Crystal record: Ba2CdF6 (P-3m1)

This crystal was modelled from Ba2MgF6 (P-3m1) by replacing Mg by Cd.

We optimised the atoms and lattice with plane-wave r2SCAN in our DFT code, keeping the symmetry. For comparison we relaxed it with the hybrid HSE06 (VASP), PBEsol (our DFT code) and the machine-learned potential SevenNet-0+D3(BJ).

Computing times, on virtual CPUs of a shared AMD EPYC server
Method | k-points | One run
r2SCAN (our DFT code) | 5×5×6 | 29 s on 1 CPU
PBEsol (our DFT code) | 5×5×6 | 23 s on 1 CPU
r2SCAN+D4 (our DFT code) | 5×5×6 | 16 s on 1 CPU
mBEEF (VASP) | 5×5×6 | not given
DD-RSH-CAM (our DFT code) | 3×3×3 | 50 s on 1 CPU
HSE06 (VASP) | 3×3×4 | not given
SevenNet-0+D3(BJ) | n/a | under 1 s on 1 CPU
One run is the wall time to compute the 9-atom cell from scratch, at fixed geometry with those k-points, plus any analysis of its bands, orbitals and charges, which differs between methods. One run of DD-RSH-CAM (our DFT code) leaves out the run for its permittivity. Semilocal runs correct the energies, forces and stresses of HSE06 (VASP) for a coarse k-mesh, and a single run's time leaves them out.

A machine-learned potential finds that this structure, once disturbed, distorts and gains at least 46 meV per atom. A static permittivity above about 25 can be sensitive to the pseudopotential for Ba. Programs then differ by 10 to 40%, and two that agree can share an error. The HSE06 k-mesh is coarse, which can put its gap about 0.05 eV off.

Band gap (eV): r2SCAN gives 5.90, HSE06 gives 7.11, PBEsol gives 5.02
Formation energy (eV/atom): r2SCAN gives −3.579, HSE06 gives −3.419, PBEsol gives −3.274, SevenNet-0+D3(BJ) gives −3.304
Volume per atom (Å³): r2SCAN gives 15.87, HSE06 gives 16.20, PBEsol gives 15.61, SevenNet-0+D3(BJ) gives 16.36
Mean static permittivity: r2SCAN gives 28.3
Bulk modulus (GPa): PBEsol gives 70, SevenNet-0+D3(BJ) gives 65
Harmonic-mean electron mass (m_e): r2SCAN gives 0.557, PBEsol gives 0.525

In r2SCAN the gap is indirect; the valence edge is mainly F p. The hybrid DD-RSH-CAM in our DFT code disagrees on the band gap, giving 10.69 eV.

At 0 K, r2SCAN finds it unstable, with imaginary vibration at the zone centre (down to 121i cm⁻¹).

The crystal is trigonal, P-3m1 (No. 164), with a = 6.160 Å, c = 4.347 Å. Its sites are F 6i (0.3644, 0.1822, 0.243); Cd 1a (0, 0, 0); Ba 2d (1/3, 2/3, 0.264). Cd has 6 F at 2.21 Å.